Relaxed structures: Co2NiSi6

The amount of Cu in Co2NiSi6 was varied, by putting it in place of one Co atom in cells of 36 and 18 atoms. In each cell the atoms and the lattice relaxed.

Cu substituting for Co in Co2NiSi6 (Immm), 12.5% Cu, relaxed in PBE (VASP):
{"group": "Fmm2", "cell": {"a": 7.62, "b": 10.789, "c": 22.849}, "sites": [["Co", "4a", 0, 0, 0.082], ["Co", "4a", 0, 0, 0.4171], ["Co", "4a", 0, 0, 0.5838], ["Co", "8b", 0.25, 0.25, 0.1669], ["Co", "8b", 0.25, 0.25, 0.3335], ["Cu", "4a", 0, 0, 0.9167], ["Ni", "4a", 0, 0, 0.2494], ["Ni", "4a", 0, 0, 0.7506], ["Ni", "8b", 0.25, 0.25, 0.4998], ["Si", "8c", 0, 0.1222, 0.5013], ["Si", "8c", 0, 0.1246, 0.3331], ["Si", "8c", 0, 0.126, 0.1653], ["Si", "8c", 0, 0.1263, 0.6661], ["Si", "8c", 0, 0.1276, 0.0024], ["Si", "8c", 0, 0.1299, 0.8314], ["Si", "16e", 0.2426, 0.1267, 0.4158], ["Si", "16e", 0.249, 0.124, 0.585], ["Si", "16e", 0.2491, 0.1269, 0.2494]]}

Cu substituting for Co in Co2NiSi6 (Immm), 25% Cu, relaxed in PBE (VASP):
18
Lattice="-1.9131 -2.7023 -5.7376 1.9131 2.7023 -5.7376 3.8359 -5.4114 0" pbc="T T T"
Co 0 0 -9.579
Si 1.912 -4.056 -9.547
Si 1.924 -1.356 -9.547
Si 3.773 -4.077 -7.674
Si 0.063 -1.334 -7.674
Co 1.918 -2.706 -7.637
Si 1.909 -6.734 -5.697
Si 1.914 -4.029 -5.724
Si 1.922 -1.382 -5.724
Ni 0 0 -5.74
Si 1.927 1.322 -5.697
Si 3.822 -4.008 -3.856
Si 0.014 -1.403 -3.856
Co 1.918 -2.706 -3.813
Si 1.866 -4.042 -1.928
Si 1.97 -1.369 -1.928
Cu 0 0 -1.912
Ni 1.918 -2.706 -0.006
